Relaxed structures: Sr3Sc4O9

In Sr3Sc4O9, every Sr atom was replaced by Ca or Ba. Each began in the structure of Sr3Sc4O9, and the atoms and the lattice relaxed within its symmetry.

Ca3Sc4O9 (R3), held on the lattice of Sr3Sc4O9, relaxed in r2SCAN:
{"group": "R3", "cell": {"a": 5.671, "c": 23.601}, "sites": [["Ca", "3a", 0, 0, 0.1749], ["Ca", "3a", 0, 0, 0.5646], ["Ca", "3a", 0, 0, 0.9947], ["O", "9b", 0.0189, 0.6107, 0.0316], ["O", "9b", 0.0743, 0.3358, 0.9189], ["O", "9b", 0.08, 0.7427, 0.4794], ["Sc", "3a", 0, 0, 0.3036], ["Sc", "3a", 0, 0, 0.4291], ["Sc", "3a", 0, 0, 0.7383], ["Sc", "3a", 0, 0, 0.8669]]}

Ca3Sc4O9 (R3), held on the lattice of Sr3Sc4O9, relaxed in PBEsol:
{"group": "R3", "cell": {"a": 5.637, "c": 23.501}, "sites": [["Ca", "3a", 0, 0, 0.1749], ["Ca", "3a", 0, 0, 0.5644], ["Ca", "3a", 0, 0, 0.9948], ["O", "9b", 0.019, 0.6114, 0.0317], ["O", "9b", 0.0738, 0.3358, 0.9189], ["O", "9b", 0.0792, 0.7421, 0.4794], ["Sc", "3a", 0, 0, 0.3036], ["Sc", "3a", 0, 0, 0.429], ["Sc", "3a", 0, 0, 0.7385], ["Sc", "3a", 0, 0, 0.8668]]}
